Relaxed structures: WAlGe

In WAlGe, every W atom was replaced by Mo or Ta. Each began in the structure of WAlGe, and the atoms and the lattice relaxed within its symmetry.

WAlGe (I4mm), relaxed in PBEsol+SOC (our DFT code):
{"group": "I4mm", "cell": {"a": 3.259, "c": 8.415}, "sites": [["Al", "2a", 0, 0, 0.3326], ["Ge", "2a", 0, 0, 0.6624], ["W", "2a", 0, 0, 0.005]]}

WAlGe (I4mm), relaxed in MS-B86bl (VASP):
{"group": "I4mm", "cell": {"a": 3.265, "c": 8.456}, "sites": [["Al", "2a", 0, 0, 0.3324], ["Ge", "2a", 0, 0, 0.6622], ["W", "2a", 0, 0, 0.0054]]}

WAlGe (I4mm), relaxed in SCAN (GPAW):
{"group": "I4mm", "cell": {"a": 3.253, "c": 8.39}, "sites": [["Al", "2a", 0, 0, 0.3339], ["Ge", "2a", 0, 0, 0.6605], ["W", "2a", 0, 0, 0.0056]]}

WAlGe (I4mm), relaxed in HSE06 (our DFT code):
{"group": "I4mm", "cell": {"a": 3.26, "c": 8.429}, "sites": [["Al", "2a", 0, 0, 0.3324], ["Ge", "2a", 0, 0, 0.6617], ["W", "2a", 0, 0, 0.0059]]}

MoAlGe (I4mm), relaxed in PBEsol (GPAW):
{"group": "I4mm", "cell": {"a": 3.252, "c": 8.459}, "sites": [["Al", "2a", 0, 0, 0.3335], ["Ge", "2a", 0, 0, 0.6602], ["Mo", "2a", 0, 0, 0.0063]]}

MoAlGe (I4mm), relaxed in PBEsol+SOC (our DFT code):
{"group": "I4mm", "cell": {"a": 3.251, "c": 8.446}, "sites": [["Al", "2a", 0, 0, 0.3334], ["Ge", "2a", 0, 0, 0.6605], ["Mo", "2a", 0, 0, 0.0062]]}

MoAlGe (I4mm), relaxed in MS-B86bl (VASP):
{"group": "I4mm", "cell": {"a": 3.262, "c": 8.51}, "sites": [["Al", "2a", 0, 0, 0.3336], ["Ge", "2a", 0, 0, 0.6597], ["Mo", "2a", 0, 0, 0.0067]]}

MoAlGe (I4mm), relaxed in SCAN (GPAW):
{"group": "I4mm", "cell": {"a": 3.255, "c": 8.437}, "sites": [["Al", "2a", 0, 0, 0.3342], ["Ge", "2a", 0, 0, 0.6593], ["Mo", "2a", 0, 0, 0.0065]]}

MoAlGe (I4mm), relaxed in HSE06 (our DFT code):
{"group": "I4mm", "cell": {"a": 3.251, "c": 8.453}, "sites": [["Al", "2a", 0, 0, 0.3333], ["Ge", "2a", 0, 0, 0.66], ["Mo", "2a", 0, 0, 0.0067]]}

TaAlGe (I4mm), unstable to distortion according to a learned potential, relaxed in PBEsol (GPAW):
{"group": "I4mm", "cell": {"a": 3.304, "c": 8.832}, "sites": [["Al", "2a", 0, 0, 0.3303], ["Ge", "2a", 0, 0, 0.6658], ["Ta", "2a", 0, 0, 0.004]]}

TaAlGe (I4mm), unstable to distortion according to a learned potential, relaxed in PBEsol+SOC (our DFT code):
{"group": "I4mm", "cell": {"a": 3.3, "c": 8.812}, "sites": [["Al", "2a", 0, 0, 0.3302], ["Ge", "2a", 0, 0, 0.6656], ["Ta", "2a", 0, 0, 0.0042]]}

TaAlGe (I4mm), unstable to distortion according to a learned potential, relaxed in MS-B86bl (VASP):
{"group": "I4mm", "cell": {"a": 3.31, "c": 8.859}, "sites": [["Al", "2a", 0, 0, 0.3294], ["Ge", "2a", 0, 0, 0.667], ["Ta", "2a", 0, 0, 0.0036]]}

TaAlGe (I4mm), unstable to distortion according to a learned potential, relaxed in SCAN (GPAW):
{"group": "I4mm", "cell": {"a": 3.294, "c": 8.822}, "sites": [["Al", "2a", 0, 0, 0.3308], ["Ge", "2a", 0, 0, 0.6648], ["Ta", "2a", 0, 0, 0.0044]]}

TaAlGe (I4mm), unstable to distortion according to a learned potential, relaxed in HSE06 (our DFT code):
{"group": "I4mm", "cell": {"a": 3.313, "c": 8.841}, "sites": [["Al", "2a", 0, 0, 0.3304], ["Ge", "2a", 0, 0, 0.6655], ["Ta", "2a", 0, 0, 0.0042]]}

TaAlGe (I4mm), held on the lattice of WAlGe, relaxed in r2SCAN (our DFT code):
{"group": "I4mm", "cell": {"a": 3.267, "c": 8.425}, "sites": [["Al", "2a", 0, 0, 0.3296], ["Ge", "2a", 0, 0, 0.668], ["Ta", "2a", 0, 0, 0.0025]]}

TaAlGe (I4mm), held on the lattice of WAlGe, relaxed in PBEsol (GPAW):
{"group": "I4mm", "cell": {"a": 3.259, "c": 8.438}, "sites": [["Al", "2a", 0, 0, 0.33], ["Ge", "2a", 0, 0, 0.6674], ["Ta", "2a", 0, 0, 0.0026]]}

TaAlGe (I4mm), held on the lattice of WAlGe, relaxed in PBEsol+SOC (our DFT code):
{"group": "I4mm", "cell": {"a": 3.259, "c": 8.414}, "sites": [["Al", "2a", 0, 0, 0.3299], ["Ge", "2a", 0, 0, 0.6673], ["Ta", "2a", 0, 0, 0.0027]]}

TaAlGe (I4mm), held on the lattice of WAlGe, relaxed in MS-B86bl (VASP):
{"group": "I4mm", "cell": {"a": 3.264, "c": 8.456}, "sites": [["Al", "2a", 0, 0, 0.3307], ["Ge", "2a", 0, 0, 0.666], ["Ta", "2a", 0, 0, 0.0033]]}

TaAlGe (I4mm), held on the lattice of WAlGe, relaxed in SCAN (GPAW):
{"group": "I4mm", "cell": {"a": 3.255, "c": 8.387}, "sites": [["Al", "2a", 0, 0, 0.3306], ["Ge", "2a", 0, 0, 0.6666], ["Ta", "2a", 0, 0, 0.0028]]}

TaAlGe (I4mm), held on the lattice of WAlGe, relaxed in HSE06 (our DFT code):
{"group": "I4mm", "cell": {"a": 3.261, "c": 8.427}, "sites": [["Al", "2a", 0, 0, 0.3303], ["Ge", "2a", 0, 0, 0.6672], ["Ta", "2a", 0, 0, 0.0025]]}
